Crystal record: KIrS2 (R-3m)

KIrS2 was modelled from AgIrS2 (R-3m) by replacing Ag by K.

How was it computed?
VASP relaxed the cell in r2SCAN, with PBE PAW potentials (S, K_sv, Ir), a 450 eV cutoff, Gaussian smearing of 0.1 eV. That geometry also served for LDA (VASP). A copy was also relaxed with PBEsol (Quantum ESPRESSO) and the machine-learned potential MACE-MPA-0.

Computing times, on virtual CPUs of a shared Intel Xeon server
Method | k-points | One run
r2SCAN (VASP) | 12×12×12 | not given
r2SCAN (GPAW) | 12×12×12 | 10 min on 8 CPUs
PBEsol (Quantum ESPRESSO) | 12×12×12 | not given
LDA (VASP) | 12×12×12 | not given
SCAN (VASP) | 12×12×12 | not given
MACE-MPA-0 | n/a | under 1 s on 1 CPU
One run is the wall time to compute the 4-atom cell from scratch, at fixed geometry with those k-points, plus any analysis of its bands, orbitals and charges, which differs between methods.

A machine-learned potential finds that this structure, once disturbed, distorts and gains at least 280 meV per atom. The formation energy's elemental references include the S8 molecule. The Fermi velocity is from interpolated bands, which at times puts it 10 to 20% too low. The density of states is a broadened average over interpolated bands, and can be 20% or more from the value at the Fermi level itself.

What does the calculation predict?
Property | Method and value
Formation energy (eV/atom) | r2SCAN gives −0.549, PBEsol gives −0.475, MACE-MPA-0 gives −0.434
Volume per atom (Å³) | r2SCAN gives 23.93, PBEsol gives 23.47, MACE-MPA-0 gives 24.47
Density of states at E_F (states/eV per atom) | r2SCAN gives 0.18, PBEsol gives 0.23, LDA gives 0.28
Mean Fermi velocity (10⁵ m/s) | r2SCAN gives 2.1, PBEsol gives 2.3, LDA gives 2.3

It has no band gap in r2SCAN, and the states at the Fermi level are mainly Ir d and S p.

What is known of its stability?
At 0 K, MACE-MPA-0 finds it unstable, with imaginary vibration at the zone centre (down to 62i cm⁻¹).

Where are the atoms?
The crystal is trigonal (R-3m). Its primitive cell in fractional coordinates:
a, b, c = 3.676, 3.676, 8.449 Å; α, β, γ = 102.56°, 90°, 120°
S 0.8797 0.7594 0.639
S 0.1203 0.2406 0.361
K 0 0 0
Ir 0.5 0 0.5